Relaxed structures: Cu2CoSiS4

Hydrostatic pressure was applied to Cu2CoSiS4. The atoms and the lattice relaxed at each pressure.

Cu2CoSiS4 (I-42m), spin-polarized, relaxed in PBEsol (VASP):
{"group": "I-42m", "cell": {"a": 5.113, "c": 10.337}, "sites": [["Co", "2a", 0, 0, 0], ["Cu", "4d", 0, 0.5, 0.25], ["S", "8i", 0.2452, 0.2452, 0.3793], ["Si", "2b", 0, 0, 0.5]]}

Cu2CoSiS4 (I-42m), at 2.5 GPa, spin-polarized, relaxed in PBEsol (VASP):
{"group": "I-42m", "cell": {"a": 5.069, "c": 10.254}, "sites": [["Co", "2a", 0, 0, 0], ["Cu", "4d", 0, 0.5, 0.25], ["S", "8i", 0.2459, 0.2459, 0.3791], ["Si", "2b", 0, 0, 0.5]]}

Cu2CoSiS4 (I-42m), at 5 GPa, spin-polarized, relaxed in PBEsol (VASP):
{"group": "I-42m", "cell": {"a": 5.031, "c": 10.18}, "sites": [["Co", "2a", 0, 0, 0], ["Cu", "4d", 0, 0.5, 0.25], ["S", "8i", 0.2466, 0.2466, 0.379], ["Si", "2b", 0, 0, 0.5]]}

Cu2CoSiS4 (I-42m), at 10 GPa, spin-polarized, relaxed in PBEsol (VASP):
{"group": "I-42m", "cell": {"a": 4.962, "c": 10.054}, "sites": [["Co", "2a", 0, 0, 0], ["Cu", "4d", 0, 0.5, 0.25], ["S", "8i", 0.2478, 0.2478, 0.3789], ["Si", "2b", 0, 0, 0.5]]}
